Relaxed structures: CrAu2

A uniaxial stress strained CrAu2 along [001]. Positive strain is tensile. The atoms and the rest of the lattice relaxed, so that the only stress is the imposed one.

CrAu2 (I4/mmm), spin-polarized, relaxed in LDA (our DFT code):
{"group": "I4/mmm", "cell": {"a": 3.359, "c": 8.333}, "sites": [["Au", "4e", 0, 0, 0.3362], ["Cr", "2a", 0, 0, 0]]}

CrAu2 (I4/mmm), spin-polarized, relaxed in r2SCAN+rVV10 (our DFT code):
{"group": "I4/mmm", "cell": {"a": 3.431, "c": 8.497}, "sites": [["Au", "4e", 0, 0, 0.3364], ["Cr", "2a", 0, 0, 0]]}

CrAu2 (I4/mmm), -1.2% uniaxial strain along [001], spin-polarized, relaxed in PBEsol (VASP):
{"group": "I4/mmm", "cell": {"a": 3.41, "c": 8.336}, "sites": [["Au", "4e", 0, 0, 0.3357], ["Cr", "2a", 0, 0, 0]]}

CrAu2 (I4/mmm), -1.2% uniaxial strain along [001], spin-polarized, relaxed in LDA (our DFT code):
{"group": "I4/mmm", "cell": {"a": 3.375, "c": 8.233}, "sites": [["Au", "4e", 0, 0, 0.3356], ["Cr", "2a", 0, 0, 0]]}

CrAu2 (I4/mmm), -1.2% uniaxial strain along [001], spin-polarized, relaxed in r2SCAN+rVV10 (our DFT code):
{"group": "I4/mmm", "cell": {"a": 3.447, "c": 8.394}, "sites": [["Au", "4e", 0, 0, 0.3358], ["Cr", "2a", 0, 0, 0]]}

CrAu2 (I4/mmm), +1.2% uniaxial strain along [001], spin-polarized, relaxed in PBEsol (VASP) (doubtful):
{"group": "I4/mmm", "cell": {"a": 3.378, "c": 8.538}, "sites": [["Au", "4e", 0, 0, 0.3369], ["Cr", "2a", 0, 0, 0]]}

CrAu2 (I4/mmm), +1.2% uniaxial strain along [001], spin-polarized, relaxed in LDA (our DFT code) (doubtful):
{"group": "I4/mmm", "cell": {"a": 3.342, "c": 8.433}, "sites": [["Au", "4e", 0, 0, 0.3369], ["Cr", "2a", 0, 0, 0]]}

CrAu2 (I4/mmm), +1.2% uniaxial strain along [001], spin-polarized, relaxed in r2SCAN+rVV10 (our DFT code) (doubtful):
{"group": "I4/mmm", "cell": {"a": 3.415, "c": 8.598}, "sites": [["Au", "4e", 0, 0, 0.337], ["Cr", "2a", 0, 0, 0]]}

CrAu2 (I4/mmm), +2.4% uniaxial strain along [001], spin-polarized, relaxed in PBEsol (VASP) (doubtful):
{"group": "I4/mmm", "cell": {"a": 3.361, "c": 8.639}, "sites": [["Au", "4e", 0, 0, 0.3374], ["Cr", "2a", 0, 0, 0]]}

CrAu2 (I4/mmm), +2.4% uniaxial strain along [001], spin-polarized, relaxed in LDA (our DFT code) (doubtful):
{"group": "I4/mmm", "cell": {"a": 3.326, "c": 8.533}, "sites": [["Au", "4e", 0, 0, 0.3375], ["Cr", "2a", 0, 0, 0]]}

CrAu2 (I4/mmm), +2.4% uniaxial strain along [001], spin-polarized, relaxed in r2SCAN+rVV10 (our DFT code) (doubtful):
{"group": "I4/mmm", "cell": {"a": 3.398, "c": 8.7}, "sites": [["Au", "4e", 0, 0, 0.3375], ["Cr", "2a", 0, 0, 0]]}

CrAu2 (I4/mmm), +2.4% uniaxial strain along [001], other dimensions held, spin-polarized, relaxed in PBEsol (VASP) (doubtful):
{"group": "I4/mmm", "cell": {"a": 3.394, "c": 8.639}, "sites": [["Au", "4e", 0, 0, 0.3372], ["Cr", "2a", 0, 0, 0]]}

CrAu2 (I4/mmm), +2.4% uniaxial strain along [001], other dimensions held, spin-polarized, relaxed in LDA (our DFT code) (doubtful):
{"group": "I4/mmm", "cell": {"a": 3.358, "c": 8.533}, "sites": [["Au", "4e", 0, 0, 0.3372], ["Cr", "2a", 0, 0, 0]]}

CrAu2 (I4/mmm), +2.4% uniaxial strain along [001], other dimensions held, spin-polarized, relaxed in r2SCAN+rVV10 (our DFT code) (doubtful):
{"group": "I4/mmm", "cell": {"a": 3.431, "c": 8.7}, "sites": [["Au", "4e", 0, 0, 0.3373], ["Cr", "2a", 0, 0, 0]]}
